Relaxed structures: BiTaTe4

In BiTaTe4, every Te atom was replaced by S or Se. Each began in the structure of BiTaTe4, and the atoms and the lattice relaxed within its symmetry.

BiTaS4 (P2/m), unstable to distortion according to a learned potential, relaxed in PBE+D3(BJ) (VASP):
{"group": "P2/m", "cell": {"a": 5.585, "b": 3.618, "c": 6.709, "beta": 92.44}, "sites": [["Bi", "1a", 0, 0, 0], ["S", "2m", 0.2526, 0, 0.363], ["S", "2n", 0.2675, 0.5, 0.7961], ["Ta", "1f", 0, 0.5, 0.5]]}
